Computed properties of FeTi2Te4 (C2/m)

This crystal was derived from FeCr2Te4 (C2/m) by replacing Cr by Ti.

Structure relaxed by PBEsol in the program VASP. Relaxed separately: the machine-learned potential PET-OMat-S.

Computing times, on virtual CPUs of a shared Intel Xeon server
Method | k-points | One run
PBEsol (VASP) | 9×9×6 | not given
r2SCAN (VASP) | 9×9×6 | not given
HSE06 (VASP) | 5×5×4 | not given
PET-OMat-S | n/a | under 1 s on 1 CPU
PBEsol+DMFT (w2dynamics) | 10×6×10 | 18 min on 8 CPUs
One run is the wall time to compute the 7-atom cell from scratch, at fixed geometry with those k-points, plus any analysis of its bands, orbitals and charges, which differs between methods. DMFT's k-points and times are for primitive cells, which can have fewer atoms, and one run covers its bands and all the iterations of its loop.

The properties listed below are for a state with no moment on Fe. The density of states is a broadened average over interpolated bands, and can be 20% or more from the value at the Fermi level itself.

data_FeTi2Te4
_symmetry_space_group_name_H-M 'C2/m'
_symmetry_Int_Tables_number 12
_cell_length_a 13.695
_cell_length_b 3.781
_cell_length_c 6.385
_cell_angle_alpha 90
_cell_angle_beta 116.89
_cell_angle_gamma 90
loop_
_atom_site_label
_atom_site_fract_x
_atom_site_fract_y
_atom_site_fract_z
Ti1 0.2514 0 0.2651
Fe1 0 0 0
Te1 0.1069 0 0.4491
Te2 0.3859 0 0.0484

Property | PBEsol | PET-OMat-S
Formation energy (eV/atom) | −0.546 | −0.511
Volume per atom (Å³) | 21.06 | 23.50
Bulk modulus (GPa) | n/a | 40
Density of states at E_F (states/eV per atom) | 0.71 | n/a

It has no band gap in PBEsol, and the states at the Fermi level are mainly Ti d and Fe d. Dynamical mean-field theory (PBEsol+DMFT in w2dynamics; U = 6.6 eV and J = 0.82 eV on Fe d; U = 3.7 eV and J = 0.57 eV on Ti d; a static U of 2 eV on Te p) describes the paramagnet at 600 K. Such results depend on U and J, and some true Mott insulators stay metals. The paramagnet is a Fermi liquid. It has a mass enhancement of 1.5 and no large unscreened d moment.

At 0 K, PET-OMat-S finds no imaginary vibration in a supercell of 28 atoms.